Computed properties of Ag2TcF6 (P-3m1)

Ag2TcF6 was modelled from Na2TcF6 (P-3m1) by replacing Na by Ag.

How was it computed?
r2SCAN: meta-GGA DFT (VASP), gave the structure
PBEsol: plane-wave DFT (VASP), relaxed for itself
RPA@r2SCAN: random-phase approximation (VASP), at the r2SCAN geometry

Computing times, on virtual CPUs of a shared Intel Xeon server
Method | k-points | One run
r2SCAN (VASP) | 7×7×8 | 4 min on 2 CPUs
PBEsol (VASP) | 7×7×8 | 3.1 min on 1 CPU
r2SCAN+rVV10 (VASP) | 7×7×8 | 11 min on 2 CPUs
RPA@r2SCAN (VASP) | n/a | 2.4 h on 16 CPUs
One run is the wall time to compute the 9-atom cell from scratch, at fixed geometry with those k-points, plus any analysis of its bands, orbitals and charges, which differs between methods. The RPA's time for a cell covers about twenty starts of its program, on the primitive cell and several k-meshes, which count as one run.

A machine-learned potential finds that this structure, once disturbed, distorts and gains at least 53 meV per atom. The RPA's numerical error is about 5 meV per atom in a crystal with a clear gap and 15 in one without, or at times three times that, so it doesn't resolve smaller differences. The density of states is a broadened average over interpolated bands, and can be 20% or more from the value at the Fermi level itself. A review of the runs doubts the density of states, as the average over energy may be far from the value at the Fermi level itself, and can even change the other way.

What does the calculation predict?
Property | r2SCAN | PBEsol | RPA@r2SCAN
Formation energy (eV/atom) | −1.689 | −1.422 | −1.618
Volume per atom (Å³) | 12.78 | 12.65 | n/a
Density of states at E_F (states/eV per atom) | 1.65 | 1.59 | n/a

It has no band gap in r2SCAN, and the states at the Fermi level are mainly Tc d. The hybrid HSE06 in the program VASP has no result, as it failed a test of convergence. The hybrid HSEsol in the program VASP has no result, as it failed a test of convergence.

What is known of its stability?
At 0 K, the machine-learned potential PET-MAD-S 1.6 finds it unstable, with imaginary vibration at the zone centre (down to 93i cm⁻¹).

Where are the atoms?
The crystal is trigonal (P-3m1). Its primitive cell in extended XYZ format, in Å:
9
Lattice="5.6162 0 0 -2.8081 4.8638 0 0 0 4.2119" pbc="T T T"
F -1.369 4.033 3.209
F 4.177 0.831 1.003
F 0 1.662 3.209
F 2.808 3.202 1.003
F 1.369 4.033 3.209
F 1.439 0.831 1.003
Ag 0 3.243 1.201
Ag 2.808 1.621 3.011
Tc 0 0 0